Relaxed structures: GaBP2

Films of GaBP2 with (100) faces were cut to different thicknesses. Each has the bulk's composition, and bare surfaces. Indices refer to the conventional cell of the ordered crystal (P-4m2). The in-plane lattice was held at the bulk's, and all atoms relaxed.

The (100) surface of GaBP2 (P-4m2), 5.3 Å film, relaxed in PBE (VASP):
12
Lattice="3.5096 0 0 0 10.3265 0 0 0 16.5097" pbc="T T F"
P 0 1.214 6.081
P 0 6.507 6.515
Ga 1.755 2.554 6.688
B 1.755 7.408 7
Ga 0 0.2 8.255
P 1.755 4.334 8.255
B 0 5.439 8.255
P 1.755 8.868 8.255
B 1.755 7.408 9.509
Ga 1.755 2.554 9.822
P 0 6.507 9.995
P 0 1.214 10.429

The (100) surface of GaBP2 (P-4m2), 8.8 Å film, relaxed in PBE (VASP):
20
Lattice="3.5096 0 0 0 10.3265 0 0 0 20.0194" pbc="T T F"
P 0 1.206 6.026
P 0 6.491 6.613
Ga 1.755 2.498 6.702
B 1.755 7.37 7.082
Ga 0 10.319 8.078
P 1.755 4.308 8.19
B 0 5.385 8.295
P 1.755 8.79 8.341
P 0 1.324 10.01
Ga 1.755 2.82 10.01
P 0 6.483 10.01
B 1.755 7.641 10.01
B 0 5.385 11.725
P 1.755 8.79 11.679
P 1.755 4.308 11.83
Ga 0 10.319 11.942
B 1.755 7.37 12.937
Ga 1.755 2.498 13.318
P 0 6.491 13.406
P 0 1.206 13.994

The (100) surface of GaBP2 (P-4m2), 12.3 Å film, relaxed in PBE (VASP):
28
Lattice="3.5096 0 0 0 10.3265 0 0 0 23.5292" pbc="T T F"
P 0 1.18 5.976
Ga 1.755 2.468 6.669
P 0 6.499 6.689
B 1.755 7.369 7.17
Ga 0 10.313 8.037
P 1.755 4.267 8.172
B 0 5.338 8.326
P 1.755 8.805 8.409
P 0 1.32 9.956
Ga 1.755 2.803 10.002
P 0 6.47 10.038
B 1.755 7.602 10.065
P 1.755 4.331 11.765
B 0 5.416 11.765
P 1.755 8.664 11.765
Ga 0 10.191 11.765
Ga 1.755 2.803 13.527
P 0 6.47 13.491
B 1.755 7.602 13.465
P 0 1.32 13.573
P 1.755 8.805 15.12
B 0 5.338 15.203
P 1.755 4.267 15.357
Ga 0 10.313 15.492
B 1.755 7.369 16.36
P 0 6.499 16.84
Ga 1.755 2.468 16.86
P 0 1.18 17.554

The (100) surface of GaBP2 (P-4m2), 15.8 Å film, relaxed in PBE (VASP):
36
Lattice="3.5096 0 0 0 10.3265 0 0 0 27.0389" pbc="T T F"
P 0 1.177 5.972
Ga 1.755 2.467 6.658
P 0 6.498 6.712
B 1.755 7.37 7.199
Ga 0 10.291 8.029
P 1.755 4.265 8.169
B 0 5.33 8.347
P 1.755 8.803 8.442
P 0 1.319 9.928
Ga 1.755 2.795 9.99
P 0 6.46 10.073
B 1.755 7.587 10.109
Ga 0 10.176 11.72
P 1.755 4.309 11.759
B 0 5.389 11.797
P 1.755 8.66 11.809
P 0 1.307 13.519
Ga 1.755 2.789 13.519
P 0 6.477 13.519
B 1.755 7.578 13.519
B 0 5.389 15.241
P 1.755 8.66 15.23
P 1.755 4.309 15.28
Ga 0 10.176 15.319
B 1.755 7.587 16.93
Ga 1.755 2.795 17.049
P 0 6.46 16.966
P 0 1.319 17.111
P 1.755 8.803 18.597
B 0 5.33 18.692
P 1.755 4.265 18.87
Ga 0 10.291 19.01
B 1.755 7.37 19.84
P 0 6.498 20.327
Ga 1.755 2.467 20.38
P 0 1.177 21.066
